Relaxed structures: Hg4Se3Te

In Hg4Se3Te, one Hg atom in 16 (site 1 of 4) was replaced by Ag, In or Bi. All runs used one cell of 32 atoms, in which the atoms and the lattice relaxed.

Ag substituting for Hg (site 1 of 4) in Hg4Se3Te (P3m1), 1 in 16, spin-polarized, relaxed in r2SCAN:
{"group": "P3m1", "cell": {"a": 8.815, "c": 14.607}, "sites": [["Ag", "1a", 0, 0, 0.2653], ["Hg", "1a", 0, 0, 0.747], ["Hg", "1b", "1/3", "2/3", 0.4975], ["Hg", "1b", "1/3", "2/3", 0.9924], ["Hg", "3d", 0.0033, 0.5016, 0.7463], ["Hg", "3d", 0.3271, 0.1635, 0.5054], ["Hg", "3d", 0.3346, 0.1673, 0.9913], ["Hg", "3d", 0.5035, 0.0069, 0.2618], ["Se", "1a", 0, 0, 0.4426], ["Se", "1a", 0, 0, 0.931], ["Se", "1b", "1/3", "2/3", 0.6836], ["Se", "3d", 0.0008, 0.5004, 0.9305], ["Se", "3d", 0.334, 0.167, 0.6887], ["Se", "3d", 0.5016, 0.0032, 0.444], ["Te", "1b", "1/3", "2/3", 0.1871], ["Te", "3d", 0.3232, 0.1616, 0.1854]]}

Ag substituting for Hg (site 1 of 4) in Hg4Se3Te (P3m1), 1 in 16, spin-polarized, relaxed in PBEsol:
{"group": "P3m1", "cell": {"a": 8.739, "c": 14.468}, "sites": [["Ag", "1a", 0, 0, 0.2656], ["Hg", "1a", 0, 0, 0.7471], ["Hg", "1b", "1/3", "2/3", 0.4984], ["Hg", "1b", "1/3", "2/3", 0.9919], ["Hg", "3d", 0.0025, 0.5013, 0.7463], ["Hg", "3d", 0.3277, 0.1639, 0.5048], ["Hg", "3d", 0.3344, 0.1672, 0.9919], ["Hg", "3d", 0.5034, 0.0069, 0.2614], ["Se", "1a", 0, 0, 0.4418], ["Se", "1a", 0, 0, 0.9313], ["Se", "1b", "1/3", "2/3", 0.6842], ["Se", "3d", 0.0004, 0.5002, 0.9308], ["Se", "3d", 0.3338, 0.1669, 0.6884], ["Se", "3d", 0.5014, 0.0028, 0.4438], ["Te", "1b", "1/3", "2/3", 0.1867], ["Te", "3d", 0.3216, 0.1608, 0.1859]]}

In substituting for Hg (site 1 of 4) in Hg4Se3Te (P3m1), 1 in 16, relaxed in r2SCAN:
{"group": "P3m1", "cell": {"a": 8.935, "c": 14.483}, "sites": [["Hg", "1a", 0, 0, 0.7418], ["Hg", "1b", "1/3", "2/3", 0.5116], ["Hg", "1b", "1/3", "2/3", 0.974], ["Hg", "3d", 0.0142, 0.5071, 0.2664], ["Hg", "3d", 0.3301, 0.1651, 0.9854], ["Hg", "3d", 0.3378, 0.1689, 0.502], ["Hg", "3d", 0.5019, 0.0038, 0.744], ["In", "1a", 0, 0, 0.2601], ["Se", "1a", 0, 0, 0.4423], ["Se", "1a", 0, 0, 0.9313], ["Se", "1b", "1/3", "2/3", 0.6959], ["Se", "3d", 0.0037, 0.5018, 0.4491], ["Se", "3d", 0.3326, 0.1663, 0.6885], ["Se", "3d", 0.5017, 0.0035, 0.9331], ["Te", "1b", "1/3", "2/3", 0.1786], ["Te", "3d", 0.3362, 0.1681, 0.1886]]}

In substituting for Hg (site 1 of 4) in Hg4Se3Te (P3m1), 1 in 16, relaxed in PBEsol:
{"group": "P3m1", "cell": {"a": 8.857, "c": 14.348}, "sites": [["Hg", "1a", 0, 0, 0.7423], ["Hg", "1b", "1/3", "2/3", 0.5101], ["Hg", "1b", "1/3", "2/3", 0.9776], ["Hg", "3d", 0.0117, 0.5059, 0.266], ["Hg", "3d", 0.3307, 0.1654, 0.9852], ["Hg", "3d", 0.3374, 0.1687, 0.5021], ["Hg", "3d", 0.5015, 0.003, 0.7441], ["In", "1a", 0, 0, 0.2603], ["Se", "1a", 0, 0, 0.4437], ["Se", "1a", 0, 0, 0.9314], ["Se", "1b", "1/3", "2/3", 0.695], ["Se", "3d", 0.0032, 0.5016, 0.4489], ["Se", "3d", 0.3328, 0.1664, 0.6887], ["Se", "3d", 0.5013, 0.0027, 0.933], ["Te", "1b", "1/3", "2/3", 0.1797], ["Te", "3d", 0.3371, 0.1686, 0.1875]]}

Bi substituting for Hg (site 1 of 4) in Hg4Se3Te (P3m1), 1 in 16, relaxed in r2SCAN:
{"group": "P3m1", "cell": {"a": 8.925, "c": 14.71}, "sites": [["Bi", "1a", 0, 0, 0.2646], ["Hg", "1a", 0, 0, 0.7401], ["Hg", "1b", "1/3", "2/3", 0.5017], ["Hg", "1b", "1/3", "2/3", 0.9994], ["Hg", "3d", 0.0047, 0.5023, 0.7441], ["Hg", "3d", 0.3369, 0.1684, 0.9705], ["Hg", "3d", 0.3387, 0.1694, 0.5102], ["Hg", "3d", 0.5008, 0.0015, 0.268], ["Se", "1a", 0, 0, 0.4665], ["Se", "1a", 0, 0, 0.929], ["Se", "1b", "1/3", "2/3", 0.6868], ["Se", "3d", 0.0076, 0.5038, 0.931], ["Se", "3d", 0.3361, 0.1681, 0.6937], ["Se", "3d", 0.501, 0.0021, 0.4485], ["Te", "1b", "1/3", "2/3", 0.1922], ["Te", "3d", 0.3465, 0.1732, 0.1763]]}

Bi substituting for Hg (site 1 of 4) in Hg4Se3Te (P3m1), 1 in 16, relaxed in PBEsol:
{"group": "P3m1", "cell": {"a": 8.849, "c": 14.555}, "sites": [["Bi", "1a", 0, 0, 0.263], ["Hg", "1a", 0, 0, 0.7401], ["Hg", "1b", "1/3", "2/3", 0.5041], ["Hg", "1b", "1/3", "2/3", 0.9921], ["Hg", "3d", 0.0029, 0.5014, 0.7446], ["Hg", "3d", 0.004, 0.502, 0.268], ["Hg", "3d", 0.3345, 0.1673, 0.9755], ["Hg", "3d", 0.3387, 0.1693, 0.5088], ["Se", "1a", 0, 0, 0.4644], ["Se", "1a", 0, 0, 0.9286], ["Se", "1b", "1/3", "2/3", 0.6886], ["Se", "3d", 0.0045, 0.5023, 0.931], ["Se", "3d", 0.3357, 0.1679, 0.6927], ["Se", "3d", 0.5004, 0.0009, 0.4485], ["Te", "1b", "1/3", "2/3", 0.1876], ["Te", "3d", 0.3512, 0.1756, 0.1769]]}
